Computed properties of Cu4SnGeTe6 (Cm)

This crystal was modelled from Cu2SnTe3 (Imm2) by replacing 50% of the Sn by Ge in an ordered pattern.

We optimised the atoms and lattice with plane-wave r2SCAN in VASP, keeping the symmetry. We then ran the hybrid HSE06 (VASP) on the result. For comparison we relaxed it with PBEsol (GPAW) and the machine-learned potential PET-MAD-S 1.6.

Computing times, on virtual CPUs of a shared Intel Xeon server
Method | k-points | One run
r2SCAN (VASP) | 5×5×5 | not given
r2SCAN (GPAW) | 5×5×5 | 4.7 min on 8 CPUs
PBEsol (GPAW) | 5×5×5 | 2.6 min on 6 CPUs
HSE06 (VASP) | 6×6×6 | not given
PET-MAD-S 1.6 | n/a | under 1 s on 1 CPU
One run is the wall time to compute the 12-atom cell from scratch, at fixed geometry with those k-points, plus any analysis of its bands, orbitals and charges, which differs between methods. HSE06 (VASP) takes its exact exchange from every second k-point along each axis.

HSE06 tends to make a metal's bands too wide and its moments too large, so a GGA is often nearer to measurement. The density of states is a broadened average over interpolated bands, and can be 20% or more from the value at the Fermi level itself.

data_Cu4SnGeTe6
_symmetry_space_group_name_H-M 'Cm'
_symmetry_Int_Tables_number 8
_cell_length_a 7.399
_cell_length_b 12.827
_cell_length_c 7.399
_cell_angle_alpha 90
_cell_angle_beta 108.43
_cell_angle_gamma 90
loop_
_atom_site_label
_atom_site_fract_x
_atom_site_fract_y
_atom_site_fract_z
Cu1 0.0007 0.3291 0.9981
Cu2 0.4999 0.3332 0.5017
Ge1 0.0131 0 0.9865
Sn1 0.513 0 0.4871
Te1 0.106 0 0.372
Te2 0.627 0 0.8944
Te3 0.1345 0.1713 0.8649
Te4 0.138 0.3186 0.3627

Property | r2SCAN | HSE06 | PBEsol | PET-MAD-S 1.6
Formation energy (eV/atom) | −0.151 | n/a | −0.083 | −0.150
Volume per atom (Å³) | 27.76 | n/a | 27.04 | 27.80
Bulk modulus (GPa) | n/a | n/a | n/a | 51
Density of states within 0.4 eV of E_F (states/eV per atom) | 0.19 | 0.07 | 0.23 | n/a

It has no band gap in r2SCAN, and the states at the Fermi level are mainly Te p and Cu d. It has none in HSE06 either. Local-orbital LDA in the program SIESTA disagrees on the formation energy, giving 0.074 eV/atom.

At 0 K, PET-MAD-S 1.6 finds no imaginary vibration at the zone centre.